Relaxed structures: CaAgP

In CaAgP, a fraction x of the P atoms was replaced by As. Every composition used one cell of 9 atoms with 3 of these sites, and the atoms and the lattice relaxed.

CaAgP (P-62m), relaxed in r2SCAN (our DFT code):
{"group": "P-62m", "cell": {"a": 7.03, "c": 4.184}, "sites": [["Ag", "3f", 0, 0.2518, 0], ["Ca", "3g", 0, 0.5881, 0.5], ["P", "1b", 0, 0, 0.5], ["P", "2c", "1/3", "2/3", 0]]}

CaAgP (P-62m), relaxed in AM05 (VASP):
{"group": "P-62m", "cell": {"a": 6.926, "c": 4.148}, "sites": [["Ag", "3f", 0, 0.2511, 0], ["Ca", "3g", 0, 0.5872, 0.5], ["P", "1b", 0, 0, 0.5], ["P", "2c", "1/3", "2/3", 0]]}

CaAgP (P-62m), relaxed in r2SCAN+rVV10 (VASP):
{"group": "P-62m", "cell": {"a": 7.007, "c": 4.17}, "sites": [["Ag", "3f", 0, 0.2515, 0], ["Ca", "3g", 0, 0.5876, 0.5], ["P", "1b", 0, 0, 0.5], ["P", "2c", "1/3", "2/3", 0]]}

Ca3Ag3AsP2 (P-62m), relaxed in r2SCAN (our DFT code):
{"group": "P-62m", "cell": {"a": 7.086, "c": 4.221}, "sites": [["Ag", "3f", 0, 0.2581, 0], ["As", "1b", 0, 0, 0.5], ["Ca", "3g", 0, 0.584, 0.5], ["P", "2c", "1/3", "2/3", 0]]}

Ca3Ag3AsP2 (P-62m), relaxed in AM05 (VASP):
{"group": "P-62m", "cell": {"a": 6.982, "c": 4.192}, "sites": [["Ag", "3f", 0, 0.2576, 0], ["As", "1b", 0, 0, 0.5], ["Ca", "3g", 0, 0.5829, 0.5], ["P", "2c", "1/3", "2/3", 0]]}

Ca3Ag3AsP2 (P-62m), relaxed in r2SCAN+rVV10 (VASP):
{"group": "P-62m", "cell": {"a": 7.058, "c": 4.21}, "sites": [["Ag", "3f", 0, 0.2575, 0], ["As", "1b", 0, 0, 0.5], ["Ca", "3g", 0, 0.5833, 0.5], ["P", "2c", "1/3", "2/3", 0]]}

Ca3Ag3As2P (P-6), relaxed in r2SCAN (our DFT code):
{"group": "P-6", "cell": {"a": 7.144, "c": 4.251}, "sites": [["Ag", "3j", 0.2584, 0.0084, 0], ["As", "1b", 0, 0, 0.5], ["As", "1c", "1/3", "2/3", 0], ["Ca", "3k", 0.4164, 0.4132, 0.5], ["P", "1e", "2/3", "1/3", 0]]}

CaAgAs (P-62m), relaxed in AM05 (VASP):
{"group": "P-62m", "cell": {"a": 7.107, "c": 4.252}, "sites": [["Ag", "3f", 0, 0.2492, 0], ["As", "1b", 0, 0, 0.5], ["As", "2c", "1/3", "2/3", 0], ["Ca", "3g", 0, 0.5858, 0.5]]}

CaAgAs (P-62m), relaxed in r2SCAN+rVV10 (VASP):
{"group": "P-62m", "cell": {"a": 7.173, "c": 4.271}, "sites": [["Ag", "3f", 0, 0.2496, 0], ["As", "1b", 0, 0, 0.5], ["As", "2c", "1/3", "2/3", 0], ["Ca", "3g", 0, 0.5859, 0.5]]}
